Relaxed structures: MgGeN2

One point defect at a time was put into MgGeN2: N vacancy; Mg vacancy; H interstitial. The perfect cell has 28 atoms. Its lattice was held, and the atoms relaxed.

A neutral N vacancy in MgGeN2 (R-3m), 28-atom cell, relaxed in PBEsol (GPAW):
{"group": "R3", "cell": {"a": 7.845, "c": 14.928}, "sites": [["Ge", "3a", 0, 0, 0.2141], ["Ge", "9b", 0.0486, 0.2391, 0.8802], ["Ge", "9b", 0.1432, 0.7133, 0.2148], ["Mg", "3a", 0, 0, 0.7158], ["Mg", "9b", 0.0442, 0.2369, 0.3809], ["Mg", "9b", 0.1372, 0.7152, 0.714], ["N", "3a", 0, 0, 0.4735], ["N", "9b", 0.0463, 0.2362, 0.139], ["N", "9b", 0.0488, 0.2349, 0.6232], ["N", "9b", 0.1407, 0.7071, 0.9566], ["N", "9b", 0.1412, 0.7153, 0.4716]]}

A neutral Mg vacancy in MgGeN2 (R-3m), 28-atom cell, relaxed in PBEsol (GPAW):
{"group": "R-3", "cell": {"a": 7.845, "c": 14.928}, "sites": [["Ge", "3b", 0, 0, 0.5], ["Ge", "18f", 0.0487, 0.2351, 0.1631], ["Mg", "18f", 0.0525, 0.246, 0.6673], ["N", "6c", 0, 0, 0.2407], ["N", "18f", 0.0457, 0.2358, 0.4247], ["N", "18f", 0.0489, 0.2457, 0.905]]}

A neutral H interstitial in MgGeN2 (R-3m), 28-atom cell, relaxed in PBEsol (GPAW):
29
Lattice="-2.965 -3.4237 -4.9761 -1.4825 4.2797 -4.9761 4.4476 -0.8559 -4.9761" pbc="T T T"
N -0.03 -0.048 -11.265
Mg -0.008 -1.786 -9.943
Mg -1.515 0.805 -9.907
Mg 1.42 0.882 -9.873
Mg 2.928 3.369 -9.902
N 1.512 -0.947 -8.602
N -0.021 -3.473 -8.535
N -1.512 -0.9 -8.547
N -2.985 1.645 -8.518
N -0.031 1.686 -8.548
N 2.944 1.673 -8.523
Ge 0.119 -0.14 -7.641
Ge 1.464 -2.653 -7.394
Ge -1.487 -2.619 -7.415
Ge -3.009 -0.051 -7.412
Ge 2.975 -0.04 -7.416
Ge -1.507 2.548 -7.431
Ge 1.452 2.521 -7.398
N -2.967 -1.765 -6.306
N -0.034 -1.795 -6.287
N 2.935 -1.736 -6.315
N 1.486 0.831 -6.294
N -0.041 3.372 -6.302
H -0.795 0.416 -6.199
N -1.698 0.93 -6.173
Mg 1.437 -0.87 -4.958
Mg -1.524 -0.979 -4.891
Mg -0.001 1.727 -4.88
N -0.025 -0.038 -3.581
